Relaxed structures: HfTi2SiO8

Films of HfTi2SiO8 were cut with (010) or (100) faces. Each has the bulk's composition, and bare surfaces. Indices refer to the conventional cell of the ordered crystal (Imm2). The in-plane lattice was held at the bulk's, and all atoms relaxed.

HfTi2SiO8 (Imm2), relaxed in PBEsol:
{"group": "Imm2", "cell": {"a": 6.418, "b": 6.455, "c": 5.921}, "sites": [["Hf", "2b", 0, 0.5, 0.5009], ["O", "4c", 0.2031, 0.5, 0.2335], ["O", "4c", 0.2102, 0.5, 0.7623], ["O", "4d", 0, 0.1831, 0.4782], ["O", "4d", 0, 0.1847, 0.0214], ["Si", "2a", 0, 0, 0.2549], ["Ti", "2a", 0, 0, 0.7532], ["Ti", "2b", 0, 0.5, 0.0002]]}

The (010) surface of HfTi2SiO8 (Imm2), 9.7 Å film, relaxed in HSE06:
36
Lattice="5.9228 0 0 0 6.4002 0 0 0 21.8391" pbc="T T F"
O 0.197 3.2 6.471
O 2.882 3.2 6.648
Ti 4.591 3.2 7.372
O 4.567 1.221 7.468
O 4.567 5.179 7.468
O 1.406 1.28 7.633
O 1.406 5.121 7.633
Si 1.491 3.2 7.681
Hf 2.977 0 7.768
Ti 0.009 0 7.908
O 0.092 3.2 8.845
O 2.693 3.2 9.021
O 3.075 0 9.726
O 5.743 0 9.738
Ti 1.477 0 10.92
Si 4.386 0 10.92
O 1.489 1.837 10.92
O 4.351 1.809 10.92
Ti 2.925 3.2 10.92
Hf 5.87 3.2 10.92
O 1.489 4.563 10.92
O 4.351 4.591 10.92
O 3.075 0 12.113
O 5.743 0 12.101
O 2.693 3.2 12.818
O 0.092 3.2 12.994
Ti 0.009 0 13.931
Hf 2.977 0 14.071
O 1.406 1.28 14.206
Si 1.491 3.2 14.159
O 1.406 5.121 14.206
O 4.567 1.221 14.371
O 4.567 5.179 14.371
Ti 4.591 3.2 14.467
O 2.882 3.2 15.191
O 0.197 3.2 15.368

The (010) surface of HfTi2SiO8 (Imm2), 9.7 Å film, relaxed in PBEsol:
36
Lattice="5.9214 0 0 0 6.418 0 0 0 21.8391" pbc="T T F"
O 0.183 3.209 6.467
O 2.875 3.209 6.628
Ti 4.565 3.209 7.383
O 4.56 1.227 7.469
O 4.56 5.191 7.469
O 1.409 1.289 7.622
O 1.409 5.129 7.622
Si 1.481 3.209 7.674
Hf 2.977 0 7.777
Ti 0.007 0 7.902
O 0.099 3.209 8.855
O 2.709 3.209 9.007
O 3.078 0 9.725
O 5.744 0 9.736
Ti 1.466 0 10.92
Si 4.389 0 10.92
O 1.501 1.848 10.92
O 4.359 1.815 10.92
Ti 2.941 3.209 10.92
Hf 5.878 3.209 10.92
O 1.501 4.57 10.92
O 4.359 4.603 10.92
O 3.078 0 12.115
O 5.744 0 12.103
O 2.709 3.209 12.832
O 0.099 3.209 12.984
Ti 0.007 0 13.937
Hf 2.977 0 14.062
O 1.409 1.289 14.217
Si 1.481 3.209 14.165
O 1.409 5.129 14.217
O 4.56 1.227 14.37
O 4.56 5.191 14.37
Ti 4.565 3.209 14.456
O 2.875 3.209 15.211
O 0.183 3.209 15.372

The (010) surface of HfTi2SiO8 (Imm2), 9.7 Å film, relaxed in r2SCAN:
36
Lattice="5.9353 0 0 0 6.4189 0 0 0 21.8391" pbc="T T F"
O 0.193 3.209 6.468
O 2.876 3.209 6.63
Ti 4.581 3.209 7.374
O 4.568 1.227 7.468
O 4.568 5.192 7.468
O 1.413 1.29 7.63
O 1.413 5.129 7.63
Si 1.487 3.209 7.673
Hf 2.982 0 7.771
Ti 0.007 0 7.901
O 0.103 3.209 8.851
O 2.712 3.209 9.005
O 3.09 0 9.724
O 5.754 0 9.737
Ti 1.475 0 10.92
Si 4.398 0 10.92
O 1.499 1.847 10.92
O 4.369 1.811 10.92
Ti 2.941 3.209 10.92
Hf 5.887 3.209 10.92
O 1.499 4.571 10.92
O 4.369 4.608 10.92
O 3.09 0 12.115
O 5.754 0 12.102
O 2.712 3.209 12.834
O 0.103 3.209 12.988
Ti 0.007 0 13.938
Hf 2.982 0 14.068
O 1.413 1.29 14.209
Si 1.487 3.209 14.166
O 1.413 5.129 14.209
O 4.568 1.227 14.371
O 4.568 5.192 14.371
Ti 4.581 3.209 14.465
O 2.876 3.209 15.209
O 0.193 3.209 15.371

The (100) surface of HfTi2SiO8 (Imm2), 9.6 Å film, relaxed in HSE06:
36
Lattice="6.4571 0 0 0 5.9228 0 0 0 22.1158" pbc="T T F"
O 0 1.57 6.558
O 0 4.33 6.619
O 2.11 0.147 7.685
O 4.347 0.147 7.685
Ti 0 2.89 7.673
O 2.1 2.81 7.765
O 4.357 2.81 7.765
Hf 0 5.905 7.791
Ti 3.229 4.412 7.93
Si 3.229 1.462 8.011
O 0 1.551 9.186
O 0 4.472 9.297
O 3.229 1.403 9.72
O 3.229 4.523 9.705
Ti 3.229 0.014 11.058
Ti 0 1.498 11.058
Hf 3.229 2.959 11.058
O 1.214 3.098 11.058
O 5.243 3.098 11.058
Si 0 4.433 11.058
O 1.286 5.844 11.058
O 5.171 5.844 11.058
O 3.229 1.403 12.396
O 3.229 4.523 12.411
O 0 4.472 12.819
O 0 1.551 12.93
Si 3.229 1.462 14.104
Ti 3.229 4.412 14.186
Hf 0 5.905 14.325
O 2.11 0.147 14.431
O 4.347 0.147 14.431
O 2.1 2.81 14.351
O 4.357 2.81 14.351
Ti 0 2.89 14.443
O 0 4.33 15.497
O 0 1.57 15.558

The (100) surface of HfTi2SiO8 (Imm2), 9.6 Å film, relaxed in PBEsol:
36
Lattice="6.455 0 0 0 5.9214 0 0 0 22.1158" pbc="T T F"
O 0 1.562 6.542
O 0 4.336 6.597
O 2.102 0.149 7.672
O 4.353 0.149 7.672
Ti 0 2.894 7.667
O 2.091 2.81 7.753
O 4.364 2.81 7.753
Hf 0 5.903 7.781
Ti 3.228 4.412 7.922
Si 3.228 1.464 7.999
O 0 1.552 9.179
O 0 4.468 9.286
O 3.228 1.405 9.716
O 3.228 4.521 9.705
Ti 3.228 0.01 11.058
Ti 0 1.491 11.058
Hf 3.228 2.954 11.058
O 1.217 3.1 11.058
O 5.238 3.1 11.058
Si 0 4.434 11.058
O 1.28 5.833 11.058
O 5.175 5.833 11.058
O 3.228 1.405 12.4
O 3.228 4.521 12.411
O 0 4.468 12.83
O 0 1.552 12.937
Si 3.228 1.464 14.116
Ti 3.228 4.412 14.194
Hf 0 5.903 14.335
O 2.102 0.149 14.443
O 4.353 0.149 14.443
O 2.091 2.81 14.363
O 4.364 2.81 14.363
Ti 0 2.894 14.448
O 0 4.336 15.519
O 0 1.562 15.573

The (100) surface of HfTi2SiO8 (Imm2), 9.6 Å film, relaxed in r2SCAN:
36
Lattice="6.4613 0 0 0 5.9353 0 0 0 22.1158" pbc="T T F"
O 0 1.564 6.54
O 0 4.346 6.6
O 2.106 0.154 7.68
O 4.355 0.154 7.68
Ti 0 2.896 7.661
O 2.097 2.81 7.756
O 4.365 2.81 7.756
Hf 0 5.916 7.781
Ti 3.231 4.421 7.918
Si 3.231 1.465 8.006
O 0 1.553 9.178
O 0 4.483 9.292
O 3.231 1.412 9.714
O 3.231 4.529 9.702
Ti 3.231 0.011 11.058
Ti 0 1.501 11.058
Hf 3.231 2.963 11.058
O 1.217 3.112 11.058
O 5.244 3.112 11.058
Si 0 4.444 11.058
O 1.282 5.848 11.058
O 5.179 5.848 11.058
O 3.231 1.412 12.402
O 3.231 4.529 12.414
O 0 4.483 12.824
O 0 1.553 12.937
Si 3.231 1.465 14.11
Ti 3.231 4.421 14.198
Hf 0 5.916 14.335
O 2.106 0.154 14.436
O 4.355 0.154 14.436
O 2.097 2.81 14.36
O 4.365 2.81 14.36
Ti 0 2.896 14.455
O 0 4.346 15.516
O 0 1.564 15.576
